SnGeSe2Te2 (C2/m)

SnGeSe2Te2 was built from SnPtSe2Te2 (C2/m; itself made from PtSe2 by substitution) by replacing Pt by Ge.

How was it computed?
VASP relaxed the cell in PBE+D3(BJ), with PBE PAW potentials (Ge_d, Se, Sn_d, Te), a 500 eV cutoff, Gaussian smearing of 0.1 eV.

Computing times, on virtual CPUs of a shared server
Method | k-points | One run
PBE+D3(BJ) (VASP) | 10×7×10 | 2.7 min on 4 CPUs
One run is the wall time to compute the 6-atom cell from scratch, at fixed geometry with those k-points, plus any analysis of its bands, orbitals and charges, which differs between methods.

The density of states is a broadened average over interpolated bands, and can be 20% or more from the value at the Fermi level itself.

Where are the atoms?
data_SnGeSe2Te2
_symmetry_space_group_name_H-M 'C2/m'
_symmetry_Int_Tables_number 12
_cell_length_a 13.071
_cell_length_b 3.983
_cell_length_c 6.904
_cell_angle_alpha 90
_cell_angle_beta 121.35
_cell_angle_gamma 90
loop_
_atom_site_label
_atom_site_fract_x
_atom_site_fract_y
_atom_site_fract_z
Se1 0.6353 0 0.3119
Sn1 0 0 0
Te1 0.1576 0 0.8081
Ge1 0 0.5 0.5

What does the calculation predict?
Property | PBE+D3(BJ)
Formation energy (eV/atom) | −0.157
Volume per atom (Å³) | 25.58
Density of states at E_F (states/eV per atom) | 0.44

It has no band gap in PBE+D3(BJ), and the states at the Fermi level are mainly Se p and Te p.